Relaxed structures: Ca2AgSi3

In Ca2AgSi3, one Ag atom in 4 was replaced by Pd or Pt. All runs used one cell of 24 atoms, in which the atoms and the lattice relaxed.

Ca2AgSi3 (Fmmm), relaxed in r2SCAN (our DFT code):
{"group": "Fmmm", "cell": {"a": 8.295, "b": 8.657, "c": 14.35}, "sites": [["Ag", "8i", 0, 0, 0.3334], ["Ca", "8f", 0.25, 0.25, 0.25], ["Ca", "8h", 0, 0.2474, 0], ["Si", "8i", 0, 0, 0.162], ["Si", "16n", 0.244, 0, 0.081]]}

Ca2AgSi3 (Fmmm), relaxed in PBEsol (our DFT code):
{"group": "Fmmm", "cell": {"a": 8.256, "b": 8.494, "c": 14.281}, "sites": [["Ag", "8i", 0, 0, 0.3333], ["Ca", "8f", 0.25, 0.25, 0.25], ["Ca", "8h", 0, 0.2473, 0], ["Si", "8i", 0, 0, 0.1624], ["Si", "16n", 0.2449, 0, 0.0812]]}

Ca2AgSi3 (Fmmm), relaxed in HSE06 (our DFT code):
{"group": "Fmmm", "cell": {"a": 8.31, "b": 8.68, "c": 14.376}, "sites": [["Ag", "8i", 0, 0, 0.3334], ["Ca", "8f", 0.25, 0.25, 0.25], ["Ca", "8h", 0, 0.2468, 0], ["Si", "8i", 0, 0, 0.1614], ["Si", "16n", 0.2436, 0, 0.0807]]}

Ca2AgSi3 (Fmmm), relaxed in rev-vdW-DF2 (CP2K):
{"group": "Fmmm", "cell": {"a": 8.343, "b": 8.589, "c": 14.42}, "sites": [["Ag", "8i", 0, 0, 0.3335], ["Ca", "8f", 0.25, 0.25, 0.25], ["Ca", "8h", 0, 0.2489, 0], ["Si", "8i", 0, 0, 0.1615], ["Si", "16n", 0.2432, 0, 0.0808]]}

Pd substituting for Ag in Ca2AgSi3 (Fmmm), 1 in 4, relaxed in r2SCAN (our DFT code):
24
Lattice="8.2763 0 0 0 4.3011 -7.1687 0 4.3011 7.1687" pbc="T T T"
Si 2.015 4.301 -6.032
Si 6.261 4.301 -6.032
Si 0 4.301 -4.849
Ag 4.138 4.301 -4.786
Ag 0 4.301 -2.393
Si 4.138 4.301 -2.327
Si 2.123 4.301 -1.154
Si 6.153 4.301 -1.154
Ca 0 2.133 0
Ca 4.138 2.14 -0.033
Ca 0 6.469 0
Ca 4.138 6.462 -0.033
Si 2.142 4.301 1.165
Si 6.134 4.301 1.165
Ag 0 4.301 2.392
Si 4.138 4.301 2.386
Ca 2.1 2.18 3.604
Ca 6.176 2.18 3.604
Ca 2.1 6.423 3.604
Ca 6.176 6.423 3.604
Pd 4.138 4.301 4.776
Si 0 4.301 4.872
Si 2.075 4.301 5.978
Si 6.201 4.301 5.978

Pd substituting for Ag in Ca2AgSi3 (Fmmm), 1 in 4, relaxed in PBEsol (our DFT code):
24
Lattice="8.2367 0 0 0 4.2244 -7.1338 0 4.2244 7.1338" pbc="T T T"
Si 2.012 4.224 -5.997
Si 6.225 4.224 -5.997
Si 0 4.224 -4.817
Ag 4.118 4.224 -4.763
Ag 0 4.224 -2.381
Si 4.118 4.224 -2.323
Si 2.106 4.224 -1.154
Si 6.131 4.224 -1.154
Ca 0 2.093 -0.001
Ca 4.118 2.106 -0.03
Ca 4.118 6.343 -0.03
Ca 0 6.356 -0.001
Si 2.123 4.224 1.164
Si 6.113 4.224 1.164
Ag 0 4.224 2.382
Si 4.118 4.224 2.378
Ca 2.088 2.138 3.586
Ca 6.149 2.138 3.586
Ca 2.088 6.311 3.586
Ca 6.149 6.311 3.586
Si 0 4.224 4.841
Pd 4.118 4.224 4.752
Si 2.07 4.224 5.945
Si 6.167 4.224 5.945

Pd substituting for Ag in Ca2AgSi3 (Fmmm), 1 in 4, relaxed in HSE06 (our DFT code):
24
Lattice="8.2921 0 0 0 4.302 -7.1862 0 4.302 7.1862" pbc="T T T"
Si 2.014 4.302 -6.053
Si 6.278 4.302 -6.053
Si 0 4.302 -4.87
Ag 4.146 4.302 -4.799
Ag 0 4.302 -2.402
Si 4.146 4.302 -2.325
Si 2.133 4.302 -1.151
Si 6.159 4.302 -1.151
Ca 0 2.131 -0.001
Ca 4.146 2.141 -0.035
Ca 0 6.473 -0.001
Ca 4.146 6.463 -0.035
Si 2.153 4.302 1.162
Si 6.139 4.302 1.162
Ag 0 4.302 2.399
Si 4.146 4.302 2.385
Ca 2.108 2.184 3.616
Ca 6.184 2.184 3.616
Ca 2.108 6.42 3.616
Ca 6.184 6.42 3.616
Pd 4.146 4.302 4.788
Si 0 4.302 4.894
Si 2.076 4.302 5.998
Si 6.216 4.302 5.998

Pd substituting for Ag in Ca2AgSi3 (Fmmm), 1 in 4, relaxed in rev-vdW-DF2 (CP2K):
24
Lattice="8.3183 0 0 0 4.2739 -7.2029 0 4.2739 7.2029" pbc="T T T"
Si 2.018 4.274 -6.065
Si 6.3 4.274 -6.065
Si 0 4.274 -4.88
Ag 4.159 4.274 -4.814
Ag 0 4.274 -2.405
Si 4.159 4.274 -2.333
Si 2.141 4.274 -1.157
Si 6.177 4.274 -1.157
Ca 0 2.133 0
Ca 4.159 2.116 -0.03
Ca 0 6.415 0
Ca 4.159 6.432 -0.03
Si 2.16 4.274 1.17
Si 6.158 4.274 1.17
Ag 0 4.274 2.406
Si 4.159 4.274 2.393
Ca 2.111 2.163 3.622
Ca 6.208 2.163 3.622
Ca 2.111 6.385 3.622
Ca 6.208 6.385 3.622
Pd 4.159 4.274 4.798
Si 0 4.274 4.904
Si 2.081 4.274 6.007
Si 6.237 4.274 6.007

Pt substituting for Ag in Ca2AgSi3 (Fmmm), 1 in 4, relaxed in r2SCAN (our DFT code):
24
Lattice="8.2612 0 0 0 4.3148 -7.157 0 4.3148 7.157" pbc="T T T"
Si 2.018 4.315 -6.025
Si 6.243 4.315 -6.025
Si 0 4.315 -4.847
Ag 4.131 4.315 -4.779
Ag 0 4.315 -2.391
Si 4.131 4.315 -2.326
Si 2.122 4.315 -1.152
Si 6.14 4.315 -1.152
Ca 0 2.145 0.002
Ca 4.131 2.146 -0.042
Ca 0 6.485 0.002
Ca 4.131 6.484 -0.042
Si 2.14 4.315 1.173
Si 6.121 4.315 1.173
Ag 0 4.315 2.389
Si 4.131 4.315 2.398
Ca 2.1 2.186 3.602
Ca 6.161 2.186 3.602
Ca 2.1 6.444 3.602
Ca 6.161 6.444 3.602
Pt 4.131 4.315 4.768
Si 0 4.315 4.859
Si 2.083 4.315 5.962
Si 6.178 4.315 5.962

Pt substituting for Ag in Ca2AgSi3 (Fmmm), 1 in 4, relaxed in PBEsol (our DFT code):
24
Lattice="8.2253 0 0 0 4.2369 -7.1253 0 4.2369 7.1253" pbc="T T T"
Si 2.014 4.237 -5.992
Si 6.211 4.237 -5.992
Si 0 4.237 -4.816
Ag 4.113 4.237 -4.758
Ag 0 4.237 -2.379
Si 4.113 4.237 -2.322
Si 2.105 4.237 -1.152
Si 6.12 4.237 -1.152
Ca 0 2.104 0.001
Ca 4.113 2.111 -0.04
Ca 0 6.37 0.001
Ca 4.113 6.363 -0.04
Si 2.122 4.237 1.17
Si 6.104 4.237 1.17
Ag 0 4.237 2.379
Si 4.113 4.237 2.385
Ca 2.089 2.144 3.585
Ca 6.136 2.144 3.585
Ca 2.089 6.329 3.585
Ca 6.136 6.329 3.585
Pt 4.113 4.237 4.746
Si 0 4.237 4.832
Si 2.074 4.237 5.935
Si 6.152 4.237 5.935

Pt substituting for Ag in Ca2AgSi3 (Fmmm), 1 in 4, relaxed in HSE06 (our DFT code):
24
Lattice="8.2727 0 0 0 4.3194 -7.1717 0 4.3194 7.1717" pbc="T T T"
Si 2.017 4.319 -6.046
Si 6.255 4.319 -6.046
Si 0 4.319 -4.868
Ag 4.136 4.319 -4.789
Ag 0 4.319 -2.398
Si 4.136 4.319 -2.324
Si 2.131 4.319 -1.148
Si 6.142 4.319 -1.148
Ca 0 2.145 0.001
Ca 4.136 2.15 -0.044
Ca 0 6.494 0.001
Ca 4.136 6.489 -0.044
Si 2.151 4.319 1.172
Si 6.122 4.319 1.172
Ag 0 4.319 2.394
Si 4.136 4.319 2.401
Ca 2.105 2.191 3.612
Ca 6.168 2.191 3.612
Ca 2.105 6.447 3.612
Ca 6.168 6.447 3.612
Pt 4.136 4.319 4.777
Si 0 4.319 4.879
Si 2.086 4.319 5.977
Si 6.186 4.319 5.977

Pt substituting for Ag in Ca2AgSi3 (Fmmm), 1 in 4, relaxed in rev-vdW-DF2 (CP2K):
24
Lattice="8.3027 0 0 0 4.2879 -7.1919 0 4.2879 7.1919" pbc="T T T"
Si 2.021 4.288 -6.059
Si 6.282 4.288 -6.059
Si 0 4.288 -4.879
Ag 4.151 4.288 -4.806
Ag 0 4.288 -2.403
Si 4.151 4.288 -2.331
Si 2.14 4.288 -1.154
Si 6.163 4.288 -1.154
Ca 0 2.144 0.002
Ca 4.151 2.123 -0.039
Ca 0 6.432 0.002
Ca 4.151 6.452 -0.039
Si 2.157 4.288 1.177
Si 6.145 4.288 1.177
Ag 0 4.288 2.402
Si 4.151 4.288 2.402
Ca 2.111 2.169 3.62
Ca 6.191 2.169 3.62
Ca 2.111 6.407 3.62
Ca 6.191 6.407 3.62
Pt 4.151 4.288 4.79
Si 0 4.288 4.891
Si 2.086 4.288 5.992
Si 6.217 4.288 5.992
